Relaxed structures: Ba4Sc3O10

One point defect at a time was put into Ba4Sc3O10: O vacancy (site 2 of 4); Sc vacancy (site 2 of 2); Ba vacancy (9-fold site). The perfect cell has 34 atoms. Its lattice was held, and the atoms relaxed.

A neutral O vacancy (site 2 of 4) in Ba4Sc3O10 (I4/mmm), 34-atom cell, relaxed in r2SCAN:
33
Lattice="4.1729 4.1729 0 -4.1729 4.1729 0 -2.0864 2.0864 15.0053" pbc="T T T"
Sc -4.173 4.173 0.036
O 0.001 2.133 0.156
O -2.04 4.174 0.156
O 2.04 4.172 0.156
O -0.001 6.213 0.156
Ba -2.086 2.086 2.075
O -4.173 4.173 2.089
Ba -2.086 6.259 2.076
O -0.001 2.133 4.042
O -2.04 4.172 4.042
O 2.04 4.174 4.042
O 0.001 6.213 4.042
Sc -4.173 4.173 4.141
Sc 0 4.173 4.402
Ba -2.086 2.086 6.072
Ba -2.086 6.259 6.066
O -4.173 4.173 6.253
O 0 4.173 6.347
O -2.086 2.086 8.703
O -2.086 6.259 8.684
Ba -4.173 4.173 8.919
Ba 0 4.173 8.97
Sc -2.086 2.086 10.838
O -2.09 4.171 10.834
O -4.175 6.255 10.834
Sc -2.086 6.259 10.788
O 0.002 6.263 10.834
O -2.083 8.348 10.834
Ba -4.173 4.173 12.872
Ba 0 4.173 12.889
O -2.086 6.259 12.879
O -2.086 2.086 12.955
Sc -2.086 6.259 14.807

A neutral O vacancy (site 2 of 4) in Ba4Sc3O10 (I4/mmm), 34-atom cell, relaxed in PBEsol:
33
Lattice="4.1419 4.1419 0 -4.1419 4.1419 0 -2.071 2.071 14.8535" pbc="T T T"
Sc -4.142 4.142 0.031
O 0.002 2.115 0.172
O -2.026 4.144 0.172
O 2.026 4.14 0.172
O -0.002 6.168 0.172
Ba -2.071 2.071 2.055
O -4.142 4.142 2.073
Ba -2.071 6.213 2.056
O -0.001 2.114 3.999
O -2.028 4.141 3.999
O 2.028 4.143 3.999
O 0.001 6.17 3.999
Sc -4.142 4.142 4.111
Sc 0 4.142 4.352
Ba -2.071 2.071 6.008
Ba -2.071 6.213 6
O -4.142 4.142 6.206
O 0 4.142 6.29
O -2.071 2.071 8.597
O -2.071 6.213 8.576
Ba -4.142 4.142 8.829
Ba 0 4.142 8.88
Sc -2.071 2.071 10.717
O -2.076 4.14 10.719
O -4.143 6.208 10.719
Sc -2.071 6.213 10.669
O 0.002 6.218 10.719
O -2.066 8.285 10.719
Ba -4.142 4.142 12.729
O -2.071 6.213 12.749
O -2.071 2.071 12.82
Ba 0 4.142 12.75
Sc -2.071 6.213 14.67

A neutral Sc vacancy (site 2 of 2) in Ba4Sc3O10 (I4/mmm), 34-atom cell, relaxed in r2SCAN:
33
Lattice="4.1729 4.1729 0 -4.1729 4.1729 0 -2.0864 2.0864 15.0053" pbc="T T T"
Sc -4.173 4.173 0.005
O 0 4.173 2.016
O -4.173 4.173 2.073
Ba -2.086 2.086 2.188
Ba -2.086 6.259 2.188
O 0 2.026 4.151
Sc -4.173 4.173 4.164
O -2.147 4.173 4.151
O 2.147 4.172 4.151
O -0.001 6.32 4.151
Ba -2.086 2.086 5.976
Ba -2.086 6.259 5.975
O -4.173 4.173 6.275
O 0 4.173 6.602
O -2.086 2.086 8.71
O -2.086 6.259 8.711
Ba -4.173 4.173 8.92
Ba 0 4.173 8.952
Sc -2.086 2.086 10.821
O -2.085 4.173 10.828
O -4.173 6.261 10.828
Sc -2.086 6.259 10.81
O 0 6.258 10.828
O -2.088 8.346 10.828
O -2.086 2.086 12.919
Ba -4.173 4.173 12.938
Ba 0 4.173 12.931
O -2.086 6.259 12.903
O -2.087 4.173 14.986
O -4.173 6.259 14.986
Sc -2.086 6.259 14.972
O 0 6.26 14.986
O -2.086 8.346 14.986

A neutral Sc vacancy (site 2 of 2) in Ba4Sc3O10 (I4/mmm), 34-atom cell, relaxed in PBEsol:
33
Lattice="4.1419 4.1419 0 -4.1419 4.1419 0 -2.071 2.071 14.8535" pbc="T T T"
Sc -4.142 4.142 0.005
O 0 4.142 2.02
O -4.142 4.142 2.061
Ba -2.071 2.071 2.171
Ba -2.071 6.213 2.171
O 0 2.021 4.115
Sc -4.142 4.142 4.131
O -2.121 4.142 4.115
O 2.121 4.141 4.115
O 0 6.263 4.115
Ba -2.071 2.071 5.916
Ba -2.071 6.213 5.915
O -4.142 4.142 6.229
O 0 4.142 6.527
O -2.071 2.071 8.599
O -2.071 6.213 8.602
Ba -4.142 4.142 8.831
Ba 0 4.142 8.858
Sc -2.071 2.071 10.7
O -2.069 4.142 10.708
O -4.142 6.215 10.708
Sc -2.071 6.213 10.691
O 0 6.211 10.708
O -2.073 8.284 10.708
O -2.071 2.071 12.783
Ba -4.142 4.142 12.81
Ba 0 4.142 12.8
O -2.071 6.213 12.772
O -2.072 4.142 14.837
O -4.142 6.212 14.837
Sc -2.071 6.213 14.833
O 0 6.214 14.837
O -2.07 8.284 14.837

A neutral Ba vacancy (9-fold site) in Ba4Sc3O10 (I4/mmm), 34-atom cell, relaxed in r2SCAN:
33
Lattice="4.1729 4.1729 0 -4.1729 4.1729 0 -2.0864 2.0864 15.0053" pbc="T T T"
Ba -2.086 2.086 2.076
O -4.173 4.173 2.094
O 0 4.173 2.058
Ba -2.086 6.259 2.056
Sc 0 4.173 4.133
O -0.001 2.084 4.163
Sc -4.173 4.173 4.194
O -2.088 4.172 4.163
O 2.088 4.174 4.163
O 0.001 6.261 4.163
Ba -2.086 2.086 6.143
Ba -2.086 6.259 6.14
O 0 4.173 6.179
O -4.173 4.173 6.295
O -2.086 2.086 8.74
O -2.086 6.259 8.737
Ba -4.173 4.173 8.937
Sc -2.086 2.086 10.769
Sc -2.086 6.259 10.765
O -2.151 4.173 10.908
O -4.173 6.194 10.908
O 0 6.324 10.908
O -2.021 8.346 10.908
Ba 0 4.173 12.811
O -2.086 2.086 12.909
O -2.086 6.259 12.903
Ba -4.173 4.173 12.962
Sc -2.086 2.086 14.996
O -2.089 4.171 15
O -4.174 6.257 15
Sc -2.086 6.259 14.984
O 0.001 6.262 15
O -2.084 8.347 15

A neutral Ba vacancy (9-fold site) in Ba4Sc3O10 (I4/mmm), 34-atom cell, relaxed in PBEsol:
33
Lattice="4.1419 4.1419 0 -4.1419 4.1419 0 -2.071 2.071 14.8535" pbc="T T T"
O 0 4.142 2.041
Ba -2.071 6.213 2.036
Ba -2.071 2.071 2.055
O -4.142 4.142 2.076
O -0.001 2.069 4.129
O -2.073 4.141 4.129
Sc 0 4.142 4.101
O 2.073 4.143 4.129
O 0.001 6.215 4.129
Sc -4.142 4.142 4.161
Ba -2.071 2.071 6.075
O 0 4.142 6.134
Ba -2.071 6.213 6.072
O -4.142 4.142 6.252
O -2.071 2.071 8.63
O -2.071 6.213 8.627
Ba -4.142 4.142 8.848
Sc -2.071 2.071 10.648
Sc -2.071 6.213 10.643
O -2.14 4.142 10.8
O -4.142 6.144 10.8
O 0 6.281 10.8
O -2.002 8.284 10.8
Ba 0 4.142 12.675
O -2.071 2.071 12.772
Ba -4.142 4.142 12.819
O -2.071 6.213 12.765
Sc -2.071 2.071 14.843
O -2.073 4.141 14.849
O -4.143 6.211 14.849
Sc -2.071 6.213 14.829
O 0.001 6.215 14.849
O -2.069 8.285 14.849
